Crystal record: Ca6S5Te (C2/m)

Ca6S5Te was modelled from Ba6S5Te (C2/m) by replacing Ba by Ca.

HSE06: hybrid DFT (our DFT code), gave the structure
G0W0@r2SCAN: many-body GW (VASP), at the HSE06 geometry
r2SCAN: meta-GGA DFT (our DFT code), relaxed for itself

Computing times, on virtual CPUs of a shared AMD EPYC server
Method | k-points | One run
HSE06 (our DFT code) | 4×4×3 | 65 s on 2 CPUs
r2SCAN (our DFT code) | 4×4×3 | 61 s on 1 CPU
r2SCAN+rVV10 (our DFT code) | 4×4×3 | 38 s on 1 CPU
G0W0@r2SCAN (VASP) | 3×3×2 | not given
evGW@r2SCAN (VASP) | 2×2×2 | not given
One run is the wall time to compute the 12-atom cell from scratch, at fixed geometry with those k-points, plus any analysis of its bands, orbitals and charges, which differs between methods.

The G0W0@r2SCAN k-mesh misses a band edge, which was reached by a step of 0.34 eV along the r2SCAN bands. Spin-orbit coupling is left out of the properties listed below, though the crystal holds Te. The formation energy's elemental references include the S8 molecule.

The crystal is monoclinic (C2/m). Its primitive cell in extended XYZ format, in Å:
12
Lattice="-1.1936 -6.1759 -3.362 -1.1936 6.1759 -3.362 7.1225 0 0" pbc="T T T"
S 2.368 0 -3.362
S -1.194 -2.057 -3.362
S -1.194 2.057 -3.362
S 2.368 -4.137 -3.362
S 2.368 4.137 -3.362
Te 0 0 0
Ca 4.642 0 -1.772
Ca 0.094 0 -4.952
Ca 3.535 -2.169 -4.967
Ca 1.2 2.169 -1.757
Ca 1.2 -2.169 -1.757
Ca 3.535 2.169 -4.967

At 0 K, HSE06 finds no imaginary vibration at the zone centre.

Band gap (eV): HSE06 gives 2.99, G0W0@r2SCAN gives 3.90, r2SCAN gives 2.45
Formation energy (eV/atom): HSE06 gives −2.210, r2SCAN gives −2.348
Volume per atom (Å³): HSE06 gives 24.65, r2SCAN gives 24.62
Harmonic-mean hole mass (m_e): r2SCAN gives 0.54

In HSE06 the gap is indirect. evGW@r2SCAN tends to overestimate gaps. The self-consistent evGW@r2SCAN in the program VASP gives a band gap of 4.25 eV.